MoPd7 (P-6m2)

MoPd7 was modelled from MoNi7 (P-6m2) by replacing Ni by Pd.

Our DFT code relaxed the cell in r2SCAN, with our DFT code's soft PAW datasets, plane waves to 500 eV, Gaussian smearing of 0.1 eV. That geometry also served for PBEsol+SOC (VASP). A copy was also relaxed with the hybrid HSE06 (our DFT code) and PBEsol (our DFT code).

Computing times, on virtual CPUs of a shared AMD EPYC server
Method | k-points | One run
r2SCAN (our DFT code) | 9×9×9 | 92 s on 1 CPU
PBEsol (our DFT code) | 9×9×9 | 54 s on 1 CPU
PBEsol+SOC (VASP) | 9×9×9 | not given
r2SCAN (VASP, second run) | 9×9×9 | not given
MS-B86bl (VASP) | 9×9×9 | not given
HSE06 (our DFT code) | 7×7×7 | 53 s on 8 CPUs
One run is the wall time to compute the 8-atom cell from scratch, at fixed geometry with those k-points, plus any analysis of its bands, orbitals and charges, which differs between methods.

HSE06 tends to make a metal's bands too wide and its moments too large, so a GGA is often nearer to measurement. The density of states is a broadened average over interpolated bands, and can be 20% or more from the value at the Fermi level itself.

The crystal is hexagonal (P-6m2). Its primitive cell in fractional coordinates:
a, b, c = 5.536, 5.536, 4.486 Å; α, β, γ = 90°, 90°, 120°
Pd 0.3333 0.6667 0.5
Pd 0.4997 0.5003 0
Pd 0.0005 0.5003 0
Pd 0.4997 0.9995 0
Pd 0.8368 0.1632 0.5
Pd 0.3265 0.1632 0.5
Pd 0.8368 0.6735 0.5
Mo 0 0 0

At 0 K, PBEsol finds no imaginary vibration at the zone centre, though HSE06 finds it unstable, with imaginary vibration at the zone centre (down to 31i cm⁻¹).

Property | r2SCAN | HSE06 | PBEsol | PBEsol+SOC
Formation energy (eV/atom) | −0.026 | −0.059 | −0.049 | n/a
Volume per atom (Å³) | 14.88 | 14.80 | 14.56 | n/a
Bulk modulus (GPa) | 206 | 202 | 222 | n/a
Density of states at E_F (states/eV per atom) | 0.83 | 0.59 | 0.90 | 0.93
Shear modulus (GPa) | 63 | 61 | 71 | n/a
Debye temperature from elasticity (K) | 315 | 311 | 335 | n/a
Highest phonon at Γ (cm⁻¹) | n/a | 231 | 232 | n/a

It has no band gap in r2SCAN, and the states at the Fermi level are mainly Pd d and Mo d. It has none in HSE06 either. The force field EAM disagrees on the shear modulus, giving 41 GPa.